Relaxed structures: Sc2GaN3

In Sc2GaN3, every Ga atom was replaced by Al or In. Each began in the structure of Sc2GaN3, and the atoms and the lattice relaxed within its symmetry.

Sc2InN3 (P-3m1), held on the lattice of Sc2GaN3, relaxed in PBEsol (our DFT code):
{"group": "P-3m1", "cell": {"a": 3.124, "c": 7.492}, "sites": [["In", "1a", 0, 0, 0], ["N", "1b", 0, 0, 0.5], ["N", "2d", "1/3", "2/3", 0.1764], ["Sc", "2d", "1/3", "2/3", 0.6655]]}

Sc2InN3 (P-3m1), held on the lattice of Sc2GaN3, relaxed in r2SCAN (our DFT code):
{"group": "P-3m1", "cell": {"a": 3.136, "c": 7.538}, "sites": [["In", "1a", 0, 0, 0], ["N", "1b", 0, 0, 0.5], ["N", "2d", "1/3", "2/3", 0.1752], ["Sc", "2d", "1/3", "2/3", 0.6657]]}

Sc2InN3 (P-3m1), held on the lattice of Sc2GaN3, relaxed in PBE (CP2K):
{"group": "P-3m1", "cell": {"a": 3.162, "c": 7.585}, "sites": [["In", "1a", 0, 0, 0], ["N", "1b", 0, 0, 0.5], ["N", "2d", "1/3", "2/3", 0.1776], ["Sc", "2d", "1/3", "2/3", 0.665]]}
